Crystal record: Mn2CoAl3 (P4/mmm)

The starting structure is a calculated one from the Alexandria database (agm005791950).

PBEsol: plane-wave DFT (VASP), gave the structure
PET-OMat-S: machine-learned potential, relaxed for itself
rSCAN: meta-GGA DFT (GPAW), at the PBEsol geometry

Computing times, on virtual CPUs of a shared Intel Xeon server
Method | k-points | One run
PBEsol (VASP) | 13×13×4 | not given
r2SCAN-L (VASP) | 13×13×4 | not given
rSCAN (GPAW) | 13×13×4 | 8.5 min on 8 CPUs
PET-OMat-S | n/a | under 1 s on 1 CPU
PBEsol+DMFT (w2dynamics) | 18×18×6 | not given
One run is the wall time to compute the 6-atom cell from scratch, at fixed geometry with those k-points, plus any analysis of its bands, orbitals and charges, which differs between methods. DMFT's k-points and times are for primitive cells, which can have fewer atoms, and one run covers its bands and all the iterations of its loop.

The formation energy's elemental references include antiferromagnetic fcc Mn. The anisotropy is the energy with the spins across an axis, as a mean over such directions, less that with them along it. Here that axis is the crystal's main axis of symmetry. It is the spin-orbit part alone, with no dipolar or shape energy, for a perfectly ordered crystal at 0 K, from the magnetic force theorem on a finer k-mesh than the one listed (in the first method, 23×23×7). In tests on 17 metals, PBEsol gave the measured sign for 16, but came within a factor of two for only 10. Bulk Mn2CoAl3 was computed with parallel spins. At its relaxed geometry under PBEsol, the lower of two antiparallel starts ends within 15 meV per magnetic atom, so the true order is left open.

Tetragonal, P4/mmm (No. 123), with a = 2.767 Å, c = 9.593 Å
Al 1d (1/2, 1/2, 1/2), 2h (1/2, 1/2, 0.151)
Mn 2g (0, 0, 0.324)
Co 1a (0, 0, 0)

At 0 K, PBEsol finds no imaginary vibration at the zone centre.

Formation energy (eV/atom): PBEsol gives −0.372, PET-OMat-S gives −0.394
Spin moment per atom (μB): PBEsol gives 0.75, rSCAN gives 0.82
Volume per atom (Å³): PBEsol gives 12.24, PET-OMat-S gives 12.68
Magnetocrystalline anisotropy (positive for an easy axis), in meV/atom: PBEsol gives 0.108

It has no band gap in PBEsol, and the states at the Fermi level are mainly Mn d and Co d. Dynamical mean-field theory (PBEsol+DMFT in w2dynamics; U = 7.3 eV and J = 0.88 eV on Co d; U = 6 eV and J = 0.76 eV on Mn d) describes the paramagnet at 600 K. Such results depend on U and J. The paramagnet is a bad metal, in which d electrons of Mn scatter too strongly to form quasiparticles, so it has no mass enhancement. It has unscreened d moments of up to 2.2 μB.